Relaxed structures: Hf2TiSi2

One point defect at a time was put into Hf2TiSi2: Si vacancy; Ti vacancy; Ti-on-Hf antisite. The perfect cell has 30 atoms. Its lattice was held, and the atoms relaxed.

A neutral Si vacancy in Hf2TiSi2 (P4/mbm), 30-atom cell, relaxed in r2SCAN:
{"group": "Amm2", "cell": {"a": 11.1, "b": 9.617, "c": 9.617}, "sites": [["Hf", "2b", 0.5, 0, 0.3263], ["Hf", "2b", 0.5, 0, 0.6748], ["Hf", "4c", 0.1654, 0, 0.674], ["Hf", "4c", 0.1656, 0, 0.3264], ["Hf", "4e", 0.5, 0.1739, 0.0007], ["Hf", "8f", 0.1651, 0.1732, 0.0007], ["Si", "2a", 0, 0, 0.1236], ["Si", "4c", 0.3311, 0, 0.8743], ["Si", "4c", 0.3327, 0, 0.1271], ["Si", "4d", 0, 0.1264, 0.4995], ["Si", "8f", 0.3322, 0.1266, 0.5007], ["Ti", "4d", 0, 0.2488, 0.2468], ["Ti", "8f", 0.3298, 0.2497, 0.7496]]}

A neutral Si vacancy in Hf2TiSi2 (P4/mbm), 30-atom cell, relaxed in PBEsol:
{"group": "Amm2", "cell": {"a": 11.013, "b": 9.563, "c": 9.563}, "sites": [["Hf", "2b", 0.5, 0, 0.3265], ["Hf", "2b", 0.5, 0, 0.6743], ["Hf", "4c", 0.1646, 0, 0.6759], ["Hf", "4c", 0.1655, 0, 0.3261], ["Hf", "4e", 0.5, 0.1743, 0.0011], ["Hf", "8f", 0.1649, 0.1728, 0.9997], ["Si", "2a", 0, 0, 0.1233], ["Si", "4c", 0.3319, 0, 0.874], ["Si", "4c", 0.3326, 0, 0.1274], ["Si", "4d", 0, 0.1266, 0.4995], ["Si", "8f", 0.3317, 0.1269, 0.5009], ["Ti", "4d", 0, 0.2488, 0.2469], ["Ti", "8f", 0.3299, 0.2498, 0.7495]]}

A neutral Ti vacancy in Hf2TiSi2 (P4/mbm), 30-atom cell, relaxed in r2SCAN:
{"group": "P4/m", "cell": {"a": 6.8, "c": 11.1}, "sites": [["Hf", "4k", 0.1759, 0.6723, 0.5], ["Hf", "8l", 0.1722, 0.6784, 0.1653], ["Si", "4j", 0.1271, 0.3801, 0], ["Si", "8l", 0.1263, 0.3741, 0.3326], ["Ti", "1c", 0.5, 0.5, 0], ["Ti", "2g", 0, 0, 0.3493], ["Ti", "2h", 0.5, 0.5, 0.3263]]}

A neutral Ti vacancy in Hf2TiSi2 (P4/mbm), 30-atom cell, relaxed in PBEsol:
{"group": "P4/m", "cell": {"a": 6.762, "c": 11.013}, "sites": [["Hf", "4k", 0.1758, 0.6725, 0.5], ["Hf", "8l", 0.1726, 0.6776, 0.1656], ["Si", "4j", 0.1272, 0.3788, 0], ["Si", "8l", 0.1266, 0.3736, 0.3326], ["Ti", "1c", 0.5, 0.5, 0], ["Ti", "2g", 0, 0, 0.3483], ["Ti", "2h", 0.5, 0.5, 0.3263]]}

A neutral Ti-on-Hf antisite in Hf2TiSi2 (P4/mbm), 30-atom cell, relaxed in r2SCAN:
{"group": "Amm2", "cell": {"a": 11.1, "b": 9.617, "c": 9.617}, "sites": [["Hf", "2a", 0, 0, 0.3268], ["Hf", "4c", 0.3321, 0, 0.3265], ["Hf", "4c", 0.3331, 0, 0.6744], ["Hf", "4d", 0, 0.1741, 0], ["Hf", "8f", 0.3317, 0.1739, 0.9992], ["Si", "2b", 0.5, 0, 0.1262], ["Si", "2b", 0.5, 0, 0.8742], ["Si", "4c", 0.1623, 0, 0.8703], ["Si", "4c", 0.166, 0, 0.1251], ["Si", "4e", 0.5, 0.1264, 0.5001], ["Si", "8f", 0.1645, 0.125, 0.5026], ["Ti", "2a", 0, 0, 0.6715], ["Ti", "4e", 0.5, 0.2499, 0.2499], ["Ti", "8f", 0.1635, 0.2498, 0.7502]]}

A neutral Ti-on-Hf antisite in Hf2TiSi2 (P4/mbm), 30-atom cell, relaxed in PBEsol:
{"group": "Amm2", "cell": {"a": 11.013, "b": 9.563, "c": 9.563}, "sites": [["Hf", "2a", 0, 0, 0.3267], ["Hf", "4c", 0.332, 0, 0.3265], ["Hf", "4c", 0.3331, 0, 0.6745], ["Hf", "4d", 0, 0.1742, 0], ["Hf", "8f", 0.3317, 0.174, 0.9991], ["Si", "2b", 0.5, 0, 0.1266], ["Si", "2b", 0.5, 0, 0.8739], ["Si", "4c", 0.162, 0, 0.8697], ["Si", "4c", 0.1661, 0, 0.1254], ["Si", "4e", 0.5, 0.1267, 0.5], ["Si", "8f", 0.1644, 0.1254, 0.5029], ["Ti", "2a", 0, 0, 0.6715], ["Ti", "4e", 0.5, 0.2499, 0.2498], ["Ti", "8f", 0.1635, 0.2499, 0.2503]]}
